Trigonal CoPdMn from first principles

This crystal was built from CoPdNi (P-3m1; itself made from Ni by substitution) by replacing Ni by Mn.

Method
PBEsol: plane-wave DFT (VASP), gave the structure
MACE-MPA-0: machine-learned potential, relaxed for itself
r2SCAN: meta-GGA DFT (VASP), at the PBEsol geometry

Computing times, on virtual CPUs of a shared server
Method | k-points | One run
PBEsol (VASP) | 17×17×3 | 97 s on 8 CPUs
r2SCAN (VASP) | 17×17×3 | 7 min on 6 CPUs
MACE-MPA-0 | n/a | under 1 s on 1 CPU
One run is the wall time to compute the 6-atom cell from scratch, at fixed geometry with those k-points, plus any analysis of its bands, orbitals and charges, which differs between methods.

The density of states is a broadened average over interpolated bands, and can be 20% or more from the value at the Fermi level itself. The formation energy's elemental references include antiferromagnetic fcc Mn. Bulk CoPdMn was computed with parallel spins. At its relaxed geometry under PBEsol, one antiparallel start ends about 60 meV per magnetic atom lower, so the moment, gap and stability given are not the ground state's.

Structure
{"space_group": "P-3m1 (No. 164)", "abc_angstrom": [2.654, 2.654, 12.254], "angles": [90, 90, 120], "sites": [["Co", "2d", 0.3333, 0.6667, 0.1467], ["Mn", "1a", 0, 0, 0], ["Mn", "1b", 0, 0, 0.5], ["Pd", "2d", 0.6667, 0.3333, 0.3235]]}

Properties
Property | PBEsol | MACE-MPA-0 | r2SCAN
Formation energy (eV/atom) | 0.151 | 0.115 | n/a
Spin moment per atom (μB) | 1.36 | n/a | 1.90
Volume per atom (Å³) | 12.46 | 13.52 | n/a
Bulk modulus (GPa) | n/a | 118 | n/a
Density of states at E_F (states/eV per atom) | 1.32 | n/a | 0.84

It has no band gap in PBEsol, and the states at the Fermi level are mainly Mn d, Co d and Pd d. In Quantum ESPRESSO, PBEsol converged to another spin state.

Stability
At 0 K, MACE-MPA-0 finds no imaginary vibration at the zone centre. In PBEsol it is unstable against its elements.